Relaxed structures: TiNbO4

Biaxial strain was applied to TiNbO4 in the (100) plane. Positive strain is tensile. Indices refer to the conventional cell of the ordered crystal (Pmn21). On the tetragonal axes of the simpler crystal in which Ti and Nb aren't told apart, (100) is of the type {001}. The atoms and the rest of the lattice relaxed, so that the only stress is the imposed one.

TiNbO4 (Pmn21), unstable to distortion according to a learned potential, relaxed in PBEsol (VASP):
{"group": "Pmn2_1", "cell": {"a": 2.946, "b": 9.469, "c": 4.736}, "sites": [["Nb", "2a", 0, 0.8668, 0.007], ["O", "2a", 0, 0.0239, 0.7151], ["O", "2a", 0, 0.2325, 0.2912], ["O", "2a", 0, 0.5245, 0.6851], ["O", "2a", 0, 0.7199, 0.3033], ["Ti", "2a", 0, 0.3833, 0.9984]]}

TiNbO4 (Pmn21), -2.4% biaxial strain in the (100) plane, relaxed in PBEsol (VASP):
{"group": "Pmn2_1", "cell": {"a": 3.01, "b": 9.242, "c": 4.623}, "sites": [["Nb", "2a", 0, 0.8662, 0.0051], ["O", "2a", 0, 0.0255, 0.7111], ["O", "2a", 0, 0.2311, 0.2911], ["O", "2a", 0, 0.5248, 0.6884], ["O", "2a", 0, 0.7191, 0.3054], ["Ti", "2a", 0, 0.3844, 0.9989]]}

TiNbO4 (Pmn21), -1.2% biaxial strain in the (100) plane, relaxed in PBEsol (VASP):
{"group": "Pmn2_1", "cell": {"a": 2.975, "b": 9.355, "c": 4.68}, "sites": [["Nb", "2a", 0, 0.8665, 0.0063], ["O", "2a", 0, 0.0244, 0.7135], ["O", "2a", 0, 0.2321, 0.2908], ["O", "2a", 0, 0.5243, 0.6864], ["O", "2a", 0, 0.7195, 0.3042], ["Ti", "2a", 0, 0.3839, 0.9988]]}

TiNbO4 (Pmn21), +1.2% biaxial strain in the (100) plane, relaxed in PBEsol (VASP):
{"group": "Pmn2_1", "cell": {"a": 2.92, "b": 9.582, "c": 4.793}, "sites": [["Nb", "2a", 0, 0.8672, 0.0078], ["O", "2a", 0, 0.0235, 0.7165], ["O", "2a", 0, 0.2325, 0.2916], ["O", "2a", 0, 0.525, 0.6833], ["O", "2a", 0, 0.7203, 0.3023], ["Ti", "2a", 0, 0.3824, 0.9985]]}

TiNbO4 (Pmn21), +2.4% biaxial strain in the (100) plane, relaxed in PBEsol (VASP):
{"group": "Pmn2_1", "cell": {"a": 2.898, "b": 9.696, "c": 4.85}, "sites": [["Nb", "2a", 0, 0.8676, 0.0087], ["O", "2a", 0, 0.0231, 0.7176], ["O", "2a", 0, 0.2323, 0.2922], ["O", "2a", 0, 0.526, 0.6809], ["O", "2a", 0, 0.7206, 0.3012], ["Ti", "2a", 0, 0.3811, 0.9994]]}

TiNbO4 (Pmn21), +2.4% biaxial strain in the (100) plane, other dimensions held, relaxed in PBEsol (VASP):
{"group": "Pmn2_1", "cell": {"a": 2.946, "b": 9.696, "c": 4.85}, "sites": [["Nb", "2a", 0, 0.8674, 0.0091], ["O", "2a", 0, 0.0236, 0.7146], ["O", "2a", 0, 0.2312, 0.2942], ["O", "2a", 0, 0.5272, 0.6805], ["O", "2a", 0, 0.7209, 0.3013], ["Ti", "2a", 0, 0.3811, 0.0003]]}
